Crystal record: MnFeGaO4 (Imma)

The starting structure is Materials Project mp-1221831.

Method
VASP relaxed the atoms and the lattice in PBE+U, with PBE PAW potentials (O, Mn_pv, Fe_pv, Ga_d), a 520 eV cutoff, Gaussian smearing of 0.05 eV, U = 3.9 eV on Mn d, U = 5.3 eV on Fe d and 5×5×5 k-points along the computed cell's own vectors. r2SCAN was run once at that geometry, with no U, from the same starting spins. The spins are collinear and spin–orbit coupling is left out, so no moment has an orbital part. An atom's moment is the part within a sphere round it, so the atoms' moments needn't add up to the cell's. In a test, such moments on V to Ni lay typically 0.2 to 0.4 μB from measured ordered moments. In a test, a search of spin orders like the one below ended with antiparallel spins for three in four known antiferromagnets, and with parallel ones for seven in eight ferromagnets.

Computing times, on virtual CPUs of a shared Intel Xeon server
Method | k-points | Work | Runs | Total CPU time
PBE+U (VASP) | 5×5×5 | 1 cell of 14 atoms, relaxed | 7 | 56 min
r2SCAN (VASP) | 5×5×5 | 1 cell of 14 atoms, fixed geometry | 1 | 22 min
A total includes any relaxation, mostly from another method's geometry, and further runs for band edges, spin states, other properties or references, whose cells and meshes can differ.

The PBE+U formation energy is against the pure elements, each relaxed by the same method but with no U on Mn or Fe. It includes the fitted corrections of Wang et al. (2021) that the Materials Project uses: −0.687 eV for each O, −1.668 eV for each Mn and −2.256 eV for each Fe. In a test on known compounds, such values lay typically 0.05 eV per atom from measured enthalpies, and over 0.18 in one case of ten. It doesn't show whether the crystal is stable against other compounds.

Structure
The crystal is orthorhombic (Imma). Its 14-atom cell in JSON:
{"lattice_angstrom": [[-3.0328, 3.0463, 4.3139], [3.0328, -3.0463, 4.3139], [3.0328, 3.0463, -4.3139]], "species": ["O", "O", "O", "O", "O", "O", "O", "O", "Mn", "Mn", "Fe", "Fe", "Ga", "Ga"], "fractional": [[0.7356, 0.2596, 0.024], [0.7356, 0.7117, 0.476], [0.7335, 0.2618, 0.4716], [0.2902, 0.2618, 0.0284], [0.2644, 0.7404, 0.976], [0.2644, 0.2883, 0.524], [0.2665, 0.7382, 0.5284], [0.7098, 0.7382, 0.9716], [0.126, 0.876, 0.25], [0.874, 0.124, 0.75], [0.5, 0.5, 0.0], [0.0, 0.5, 0.5], [0.5, 0.5, 0.5], [0.5, 0.0, 0.0]]}

Spin moments in μB, in the same order of atoms:
PBE+U: −0.14 −0.14 −0.06 −0.06 −0.14 −0.14 −0.06 −0.06 4.54 4.54 −4.27 −4.27 0.01 0.01
r2SCAN: −0.16 −0.16 −0.06 −0.06 −0.16 −0.16 −0.06 −0.06 4.39 4.39 −4.09 −4.09 0.01 0.01

Results
Property | Method and value
Net spin moment of the 14-atom cell | PBE+U gives 0.00 μB, r2SCAN gives 0.00 μB
Formation energy | PBE+U gives −2.023 eV/atom
Volume | PBE+U gives 11.39 Å³ per atom

In PBE+U the state given has antiparallel spins that cancel, and a gap at the computed k-points. Its spins started with sizes of 5 μB on Mn and 5 μB on Fe. The crystal was first relaxed from a start with parallel spins, and two other patterns of signs were then tried at that geometry. The lower lay 92 meV per atom of Fe or Mn below the first state, so it was relaxed in its turn and is the one given. The first had parallel spins, with a net moment of 20.00 μB for this cell. An order that wasn't tried may lie lower. The relaxation kept the symmetry of the atoms and their starting spins. Any distortions of under 0.02 Å were then averaged out.